Relaxed structures: CuGaS2

One point defect at a time was put into CuGaS2: Cu-on-S antisite (next to 2 Cu and 4 Ga); S-on-Cu antisite. The perfect cell has 32 atoms. Its lattice was held, and the atoms relaxed.

CuGaS2 (P4/mmm), relaxed in r2SCAN (VASP):
{"group": "P4/mmm", "cell": {"a": 3.559, "c": 4.946}, "sites": [["Cu", "1b", 0, 0, 0.5], ["Ga", "1c", 0.5, 0.5, 0], ["S", "1a", 0, 0, 0], ["S", "1d", 0.5, 0.5, 0.5]]}

A neutral Cu-on-S antisite (next to 2 Cu and 4 Ga) in CuGaS2 (P4/mmm), 32-atom cell, relaxed in r2SCAN (VASP):
{"group": "I4/mmm", "cell": {"a": 10.068, "c": 9.892}, "sites": [["Cu", "2b", 0, 0, 0.5], ["Cu", "4d", 0, 0.5, 0.25], ["Cu", "4e", 0, 0, 0.2438], ["Cu", "8f", 0.25, 0.25, 0.25], ["Ga", "8i", 0, 0.2489, 0], ["Ga", "8j", 0, 0.2419, 0.5], ["S", "2a", 0, 0, 0], ["S", "4c", 0, 0.5, 0], ["S", "8h", 0.2443, 0.2443, 0], ["S", "16n", 0, 0.2478, 0.2456]]}

A neutral Cu-on-S antisite (next to 2 Cu and 4 Ga) in CuGaS2 (P4/mmm), 32-atom cell, relaxed in PBEsol (VASP):
{"group": "I4/mmm", "cell": {"a": 9.983, "c": 9.822}, "sites": [["Cu", "2b", 0, 0, 0.5], ["Cu", "4d", 0, 0.5, 0.25], ["Cu", "4e", 0, 0, 0.2438], ["Cu", "8f", 0.25, 0.25, 0.25], ["Ga", "8i", 0, 0.2492, 0], ["Ga", "8j", 0, 0.243, 0.5], ["S", "2a", 0, 0, 0], ["S", "4c", 0, 0.5, 0], ["S", "8h", 0.2456, 0.2456, 0], ["S", "16n", 0, 0.248, 0.2469]]}

A neutral S-on-Cu antisite in CuGaS2 (P4/mmm), 32-atom cell, relaxed in r2SCAN (VASP):
{"group": "I4/mmm", "cell": {"a": 10.068, "c": 9.892}, "sites": [["Cu", "2a", 0, 0, 0], ["Cu", "4c", 0, 0.5, 0], ["Cu", "8h", 0.25, 0.25, 0], ["Ga", "16n", 0, 0.249, 0.2486], ["S", "2b", 0, 0, 0.5], ["S", "4d", 0, 0.5, 0.25], ["S", "4e", 0, 0, 0.2177], ["S", "8f", 0.25, 0.25, 0.25], ["S", "8i", 0, 0.2663, 0], ["S", "8j", 0, 0.2403, 0.5]]}

A neutral S-on-Cu antisite in CuGaS2 (P4/mmm), 32-atom cell, relaxed in PBEsol (VASP):
{"group": "I4/mmm", "cell": {"a": 9.983, "c": 9.822}, "sites": [["Cu", "2a", 0, 0, 0], ["Cu", "4c", 0, 0.5, 0], ["Cu", "8h", 0.2499, 0.2499, 0], ["Ga", "16n", 0, 0.2491, 0.2489], ["S", "2b", 0, 0, 0.5], ["S", "4d", 0, 0.5, 0.25], ["S", "4e", 0, 0, 0.2192], ["S", "8f", 0.25, 0.25, 0.25], ["S", "8i", 0, 0.2653, 0], ["S", "8j", 0, 0.242, 0.5]]}
